Relaxed structures: LiScAuAl

Films of LiScAuAl with (110) faces were cut to different thicknesses. Each has the bulk's composition, and bare surfaces. The in-plane lattice was held at the bulk's, and all atoms relaxed.

The (110) surface of LiScAuAl (F-43m), 4.5 Å film, relaxed in r2SCAN (VASP):
8
Lattice="6.401 0 0 0 4.5262 0 0 0 15.2506" pbc="T T F"
Li 2.829 2.263 5.998
Sc 5.076 0 6.327
Au 0.219 2.263 6.748
Al 1.477 0 6.924
Al 4.678 2.263 8.327
Au 3.419 0 8.502
Sc 1.876 2.263 8.923
Li 6.03 0 9.253

The (110) surface of LiScAuAl (F-43m), 4.5 Å film, relaxed in PBEsol (VASP):
8
Lattice="6.3656 0 0 0 4.5012 0 0 0 15.2506" pbc="T T F"
Li 2.834 2.251 5.974
Sc 5.03 0 6.357
Au 0.21 2.251 6.724
Al 1.475 0 6.91
Al 4.657 2.251 8.341
Au 3.393 0 8.527
Sc 1.847 2.251 8.894
Li 6.017 0 9.276

The (110) surface of LiScAuAl (F-43m), 6.8 Å film, relaxed in r2SCAN (VASP):
12
Lattice="6.401 0 0 0 4.5262 0 0 0 17.5012" pbc="T T F"
Li 2.366 2.263 5.098
Sc 4.878 0 6.423
Al 1.697 0 6.543
Au 0.174 2.263 6.702
Li 0.125 0 8.751
Au 3.496 0 8.751
Sc 1.989 2.263 8.751
Al 4.965 2.263 8.751
Au 0.174 2.263 10.799
Al 1.697 0 10.959
Sc 4.878 0 11.078
Li 2.366 2.263 12.403

The (110) surface of LiScAuAl (F-43m), 6.8 Å film, relaxed in PBEsol (VASP):
12
Lattice="6.3656 0 0 0 4.5012 0 0 0 17.5012" pbc="T T F"
Li 2.471 2.251 5.232
Sc 4.845 0 6.446
Al 1.653 0 6.582
Au 0.154 2.251 6.703
Li 0.085 0 8.751
Au 3.456 0 8.751
Sc 1.946 2.251 8.751
Al 4.91 2.251 8.751
Au 0.154 2.251 10.798
Al 1.653 0 10.919
Sc 4.845 0 11.055
Li 2.471 2.251 12.269

The (110) surface of LiScAuAl (F-43m), 9.0 Å film, relaxed in r2SCAN (VASP):
16
Lattice="6.401 0 0 0 4.5262 0 0 0 19.7517" pbc="T T F"
Li 2.236 2.263 5.007
Al 1.541 0 6.422
Sc 4.683 0 6.501
Au 0.038 2.263 6.616
Sc 2.005 2.263 8.478
Li 0.148 0 8.757
Al 5.006 2.263 8.775
Au 3.547 0 8.99
Au 0.347 2.263 10.761
Al 1.806 0 10.977
Li 3.348 2.263 10.995
Sc 5.205 0 11.273
Au 3.239 0 13.136
Sc 1.483 2.263 13.251
Al 4.741 2.263 13.33
Li 5.436 0 14.745

The (110) surface of LiScAuAl (F-43m), 9.0 Å film, relaxed in PBEsol (VASP):
16
Lattice="6.3656 0 0 0 4.5012 0 0 0 19.7517" pbc="T T F"
Li 2.384 2.251 5.157
Al 1.575 0 6.524
Sc 4.686 0 6.505
Au 0.044 2.251 6.637
Sc 1.913 2.251 8.564
Li 0.113 0 8.775
Al 4.923 2.251 8.766
Au 3.458 0 8.932
Au 0.275 2.251 10.82
Al 1.74 0 10.986
Li 3.296 2.251 10.976
Sc 5.096 0 11.187
Au 3.227 0 13.115
Sc 1.503 2.251 13.247
Al 4.758 2.251 13.228
Li 5.567 0 14.595
